Relaxed structures: ZnZr2

One point defect at a time was put into ZnZr2: Zn vacancy; Zr vacancy; N interstitial. The perfect cell has 27 atoms. Its lattice was held, and the atoms relaxed.

A neutral Zn vacancy in ZnZr2 (I4/mmm), 27-atom cell, relaxed in LDA (VASP):
{"group": "I4/mmm", "cell": {"a": 9.061, "c": 12.421}, "sites": [["Zn", "8h", 0.1555, 0.1555, 0.5], ["Zn", "8i", 0, 0.3498, 0], ["Zr", "4e", 0, 0, 0.3283], ["Zr", "16m", 0.1675, 0.1675, 0.1486], ["Zr", "16n", 0, 0.3294, 0.3405]]}

A neutral Zr vacancy in ZnZr2 (I4/mmm), 27-atom cell, relaxed in LDA (VASP):
26
Lattice="4.5307 4.5307 -6.2105 -4.5307 4.5307 -6.2105 -4.5307 4.5307 6.2105" pbc="T T T"
Zr -0.093 6.084 -8.064
Zr -3.001 8.982 -8.056
Zr 2.746 6.185 -8.039
Zr -2.893 11.829 -8.022
Zr -3.155 5.931 -7.728
Zn -1.232 7.844 -6.122
Zr -2.943 6.142 -4.646
Zr 0.179 6.02 -4.356
Zr -3.065 9.272 -4.378
Zr -0.165 8.915 -3.67
Zr -4.471 4.615 -2.213
Zr -1.583 4.946 -2.148
Zr -4.074 7.512 -2.141
Zn -0.514 8.578 -0.433
Zn -3.088 3.349 0.037
Zn -0.321 3.363 -0.035
Zn -5.715 5.994 0.03
Zn -0.257 6.039 0.04
Zn -5.71 8.77 -0.045
Zn -3.107 5.962 0.123
Zn -3.044 8.858 0.055
Zr -1.425 1.495 1.777
Zr -7.599 7.663 1.75
Zr -1.603 7.485 2.11
Zr -1.657 4.526 2.225
Zr -4.553 7.422 2.21

A neutral N interstitial in ZnZr2 (I4/mmm), 27-atom cell, relaxed in LDA (VASP):
{"group": "I4mm", "cell": {"a": 9.061, "c": 12.421}, "sites": [["N", "2a", 0, 0, 0.159], ["Zn", "2a", 0, 0, 0.9914], ["Zn", "8c", 0.1589, 0.1589, 0.5005], ["Zn", "8d", 0, 0.341, 0.0019], ["Zr", "2a", 0, 0, 0.3366], ["Zr", "2a", 0, 0, 0.6609], ["Zr", "8c", 0.169, 0.169, 0.148], ["Zr", "8c", 0.1699, 0.1699, 0.8466], ["Zr", "8d", 0, 0.3312, 0.6626], ["Zr", "8d", 0, 0.3324, 0.3464]]}
